Relaxed structures: Fe3Si

Superlattices of Fe3Si and Fe3Ge were built with (001) interfaces. Each has n planes of Si and then n of Ge, and n was varied. Each stands free: its atoms and lattice relaxed, so the two kinds of layer share one in-plane lattice. The two pure crystals are given unstrained, in the same structure.

Fe3Si (Pm-3n), spin-polarized, relaxed in PBEsol (VASP):
{"group": "Pm-3n", "cell": {"a": 4.439}, "sites": [["Fe", "6c", 0, 0.5, 0.25], ["Si", "2a", 0, 0, 0]]}

Fe3Si (Pm-3n), spin-polarized, relaxed in LDA (our DFT code):
{"group": "Pm-3n", "cell": {"a": 4.379}, "sites": [["Fe", "6c", 0, 0.5, 0.25], ["Si", "2a", 0, 0, 0]]}

Fe3Si (Pm-3n), spin-polarized, relaxed in r2SCAN (our DFT code) (doubtful):
{"group": "Pm-3n", "cell": {"a": 4.533}, "sites": [["Fe", "6c", 0, 0.5, 0.25], ["Si", "2a", 0, 0, 0]]}

Fe3Si (Pm-3n), spin-polarized, relaxed in HSE06 (our DFT code) (doubtful):
{"group": "Pm-3n", "cell": {"a": 4.598}, "sites": [["Fe", "6c", 0, 0.5, 0.25], ["Si", "2a", 0, 0, 0]]}

Fe6SiGe (Pm-3), 1 + 1 superlattice, spin-polarized, relaxed in LDA (our DFT code):
{"group": "Pm-3", "cell": {"a": 4.422}, "sites": [["Fe", "6f", 0, 0.5, 0.2519], ["Ge", "1a", 0, 0, 0], ["Si", "1b", 0.5, 0.5, 0.5]]}

Fe6SiGe (Pm-3), 1 + 1 superlattice, spin-polarized, relaxed in r2SCAN (our DFT code):
{"group": "Pm-3", "cell": {"a": 4.582}, "sites": [["Fe", "6f", 0, 0.5, 0.2531], ["Ge", "1a", 0, 0, 0], ["Si", "1b", 0.5, 0.5, 0.5]]}

Fe6SiGe (Pm-3), 1 + 1 superlattice, spin-polarized, relaxed in HSE06 (our DFT code) (doubtful):
{"group": "Pm-3", "cell": {"a": 4.638}, "sites": [["Fe", "6f", 0, 0.5, 0.252], ["Ge", "1a", 0, 0, 0], ["Si", "1b", 0.5, 0.5, 0.5]]}

Fe6SiGe (P-4m2), 2 + 2 superlattice, spin-polarized, relaxed in LDA (our DFT code):
{"group": "P-4m2", "cell": {"a": 4.422, "c": 8.848}, "sites": [["Fe", "1b", 0.5, 0.5, 0], ["Fe", "1c", 0.5, 0.5, 0.5], ["Fe", "2f", 0.5, 0.5, 0.2518], ["Fe", "4j", 0, 0.2493, 0.3789], ["Fe", "4j", 0, 0.2509, 0.87], ["Ge", "2g", 0, 0.5, 0.1249], ["Si", "2g", 0, 0.5, 0.6241]]}

Fe6SiGe (P-4m2), 2 + 2 superlattice, spin-polarized, relaxed in r2SCAN (our DFT code):
{"group": "P-4m2", "cell": {"a": 4.579, "c": 9.165}, "sites": [["Fe", "1b", 0.5, 0.5, 0], ["Fe", "1c", 0.5, 0.5, 0.5], ["Fe", "2f", 0.5, 0.5, 0.2518], ["Fe", "4j", 0, 0.249, 0.379], ["Fe", "4j", 0, 0.2514, 0.87], ["Ge", "2g", 0, 0.5, 0.1248], ["Si", "2g", 0, 0.5, 0.6242]]}

Fe6SiGe (P-4m2), 2 + 2 superlattice, spin-polarized, relaxed in HSE06 (our DFT code) (doubtful):
{"group": "P-4m2", "cell": {"a": 4.635, "c": 9.275}, "sites": [["Fe", "1b", 0.5, 0.5, 0], ["Fe", "1c", 0.5, 0.5, 0.5], ["Fe", "2f", 0.5, 0.5, 0.2514], ["Fe", "4j", 0, 0.2491, 0.3788], ["Fe", "4j", 0, 0.251, 0.8702], ["Ge", "2g", 0, 0.5, 0.1246], ["Si", "2g", 0, 0.5, 0.6244]]}

Fe3Ge (Pm-3n), spin-polarized, relaxed in PBEsol (VASP):
{"group": "Pm-3n", "cell": {"a": 4.538}, "sites": [["Fe", "6c", 0, 0.5, 0.25], ["Ge", "2a", 0, 0, 0]]}

Fe3Ge (Pm-3n), spin-polarized, relaxed in LDA (our DFT code):
{"group": "Pm-3n", "cell": {"a": 4.466}, "sites": [["Fe", "6c", 0, 0.5, 0.25], ["Ge", "2a", 0, 0, 0]]}

Fe3Ge (Pm-3n), spin-polarized, relaxed in HSE06 (our DFT code):
{"group": "Pm-3n", "cell": {"a": 4.678}, "sites": [["Fe", "6c", 0, 0.5, 0.25], ["Ge", "2a", 0, 0, 0]]}
